Relaxed structures: WMoRe2Te8

In WMoRe2Te8, every Mo atom was replaced by V, Nb or Ta. Each began in the structure of WMoRe2Te8, and the atoms and the lattice relaxed within its symmetry.

WMoRe2Te8 (Imm2), unstable to distortion according to a learned potential, relaxed in rev-vdW-DF2 (VASP):
{"group": "Imm2", "cell": {"a": 3.606, "b": 27.446, "c": 6.211}, "sites": [["Mo", "2a", 0, 0, 0.3327], ["Re", "4d", 0, 0.25, 0.6669], ["Te", "4d", 0, 0.0654, 0.6668], ["Te", "4d", 0, 0.1875, 0.3326], ["Te", "4d", 0, 0.3125, 0.3328], ["Te", "4d", 0, 0.4345, 0.6674], ["W", "2b", 0, 0.5, 0.3341]]}

WVRe2Te8 (Imm2), unstable to distortion according to a learned potential, relaxed in rev-vdW-DF2 (VASP):
{"group": "Imm2", "cell": {"a": 3.608, "b": 26.829, "c": 6.244}, "sites": [["Re", "4d", 0, 0.2498, 0.6668], ["Te", "4d", 0, 0.0655, 0.6623], ["Te", "4d", 0, 0.1861, 0.3324], ["Te", "4d", 0, 0.3142, 0.3338], ["Te", "4d", 0, 0.4353, 0.6715], ["V", "2a", 0, 0, 0.3331], ["W", "2b", 0, 0.5, 0.3335]]}

WNbRe2Te8 (Imm2), unstable to distortion according to a learned potential, relaxed in rev-vdW-DF2 (VASP):
{"group": "Imm2", "cell": {"a": 3.639, "b": 26.966, "c": 6.259}, "sites": [["Nb", "2a", 0, 0, 0.6727], ["Re", "4d", 0, 0.2501, 0.3334], ["Te", "4d", 0, 0.0659, 0.3289], ["Te", "4d", 0, 0.1867, 0.6678], ["Te", "4d", 0, 0.3134, 0.668], ["Te", "4d", 0, 0.4316, 0.3356], ["W", "2b", 0, 0.5, 0.6599]]}

WTaRe2Te8 (Imm2), unstable to distortion according to a learned potential, relaxed in rev-vdW-DF2 (VASP):
{"group": "Imm2", "cell": {"a": 3.638, "b": 26.988, "c": 6.267}, "sites": [["Re", "4d", 0, 0.25, 0.3332], ["Ta", "2a", 0, 0, 0.6705], ["Te", "4d", 0, 0.0661, 0.3293], ["Te", "4d", 0, 0.1868, 0.6676], ["Te", "4d", 0, 0.3133, 0.6676], ["Te", "4d", 0, 0.4321, 0.3358], ["W", "2b", 0, 0.5, 0.6625]]}
